Relaxed structures: LiMg2Sn

Films of LiMg2Sn with (010) faces were cut to different thicknesses. Each has the bulk's composition, and bare surfaces. Indices refer to the conventional cell of the ordered crystal (Cm). The in-plane lattice was held at the bulk's, and all atoms relaxed.

The (010) surface of LiMg2Sn (Cm), 4.9 Å film, relaxed in LDA (VASP):
12
Lattice="9.6515 0.0256 0 -0.0673 5.1416 0 0 0 16.2498" pbc="T T F"
Li 3.664 1.54 6.373
Mg 1.062 3.61 6.513
Mg 8.398 1.72 6.563
Sn 6.025 3.508 6.562
Sn 1.331 0.946 8.125
Mg 5.986 0.916 8.125
Mg 3.587 4.03 8.125
Li 8.302 4.354 8.125
Mg 8.398 1.72 9.687
Sn 6.025 3.508 9.688
Mg 1.062 3.61 9.737
Li 3.664 1.54 9.877

The (010) surface of LiMg2Sn (Cm), 6.5 Å film, relaxed in LDA (VASP):
16
Lattice="9.6515 0.0256 0 -0.0673 5.1416 0 0 0 17.8747" pbc="T T F"
Li 3.681 1.722 6.512
Mg 8.373 1.657 6.547
Mg 1.001 3.493 6.503
Sn 6.081 3.457 6.749
Sn 1.258 0.883 7.994
Mg 3.596 4.248 8.133
Mg 6.007 0.881 8.169
Li 8.339 4.327 8.261
Li 3.547 1.743 9.614
Mg 8.455 1.69 9.742
Mg 1.147 3.439 9.706
Sn 6.05 3.466 9.881
Sn 1.289 0.874 11.126
Mg 3.514 4.215 11.328
Mg 5.861 0.935 11.372
Li 8.473 4.306 11.363

The (010) surface of LiMg2Sn (Cm), 8.1 Å film, relaxed in LDA (VASP):
20
Lattice="9.6515 0.0256 0 -0.0673 5.1416 0 0 0 19.4996" pbc="T T F"
Li 5.556 0.712 5.603
Sn 6.965 3.392 5.891
Mg 8.441 0.938 6.103
Mg 0.088 3.481 6.926
Sn 1.543 0.964 7.276
Mg 3.142 3.613 7.51
Mg 5.973 2.015 8.272
Li 7.399 4.562 8.473
Li 3.101 1.443 9.75
Mg 8.927 1.995 9.75
Sn 4.801 4.292 9.75
Mg 0.801 4.587 9.75
Li 7.399 4.562 11.027
Mg 5.973 2.015 11.227
Mg 3.142 3.613 11.989
Sn 1.543 0.964 12.223
Mg 0.088 3.481 12.574
Mg 8.441 0.938 13.397
Sn 6.965 3.392 13.608
Li 5.556 0.712 13.896

The (010) surface of LiMg2Sn (Cm), 9.7 Å film, relaxed in LDA (VASP):
24
Lattice="9.6515 0.0256 0 -0.0673 5.1416 0 0 0 21.1245" pbc="T T F"
Li 3.756 1.584 6.339
Mg 1.069 3.482 6.436
Mg 8.285 1.668 6.567
Sn 6.023 3.627 6.588
Sn 1.256 0.887 7.753
Mg 3.572 4.159 8.077
Li 8.351 4.305 8.139
Mg 5.965 0.961 8.173
Li 3.444 1.643 9.694
Sn 6.097 3.493 9.685
Mg 1.133 3.573 9.744
Mg 8.554 1.622 9.775
Mg 3.695 4.18 11.35
Sn 1.305 0.909 11.44
Mg 5.992 1.015 11.38
Li 8.236 4.226 11.431
Mg 8.431 1.601 13.047
Li 3.559 1.721 12.985
Mg 1.106 3.519 12.952
Sn 6.048 3.47 13.372
Sn 1.231 1.044 14.536
Mg 3.426 4.226 14.557
Mg 5.928 0.924 14.688
Li 8.549 4.168 14.786
